Trigonal Ti2Nb3TaC4 from first principles

This crystal was built from Ti2Nb3CrC4 (P3m1; itself made from Ti3C2 by substitution) by replacing Cr by Ta.

Structure relaxed by PBEsol in the program VASP. Relaxed separately: the machine-learned potential PET-OMat-S.

Computing times, on virtual CPUs of a shared Intel Xeon server
Method | k-points | One run
PBEsol (VASP) | 13×13×2 | not given
r2SCAN (GPAW) | 13×13×2 | 2.2 min on 8 CPUs
TM (VASP) | 13×13×2 | not given
PET-OMat-S | n/a | under 1 s on 1 CPU
One run is the wall time to compute the 10-atom cell from scratch, at fixed geometry with those k-points, plus any analysis of its bands, orbitals and charges, which differs between methods.

A machine-learned potential finds that this structure, once disturbed, distorts and gains at least 132 meV per atom. The formation energy's elemental references include diamond-cubic C. The density of states is a broadened average over interpolated bands, and can be 20% or more from the value at the Fermi level itself.

Property | PBEsol | PET-OMat-S
Formation energy (eV/atom) | −0.547 | −0.517
Volume per atom (Å³) | 12.64 | 13.16
Density of states at E_F (states/eV per atom) | 0.62 | n/a

It has no band gap in PBEsol, and the states at the Fermi level are mainly Nb d and Ti d.

At 0 K, PET-OMat-S finds it unstable, with imaginary vibration at the zone centre (down to 59i cm⁻¹).

{"space_group": "P3m1 (No. 156)", "abc_angstrom": [3.096, 3.096, 15.225], "angles": [90, 90, 120], "sites": [["C", "1c", 0.6667, 0.3333, 0.9182], ["C", "1b", 0.3333, 0.6667, 0.4104], ["C", "1c", 0.6667, 0.3333, 0.5844], ["C", "1b", 0.3333, 0.6667, 0.0844], ["Ti", "1c", 0.6667, 0.3333, 0.3396], ["Ti", "1a", 0, 0, 0.0015], ["Ta", "1a", 0, 0, 0.4978], ["Nb", "1b", 0.3333, 0.6667, 0.8422], ["Nb", "1c", 0.6667, 0.3333, 0.1606], ["Nb", "1b", 0.3333, 0.6667, 0.6608]]}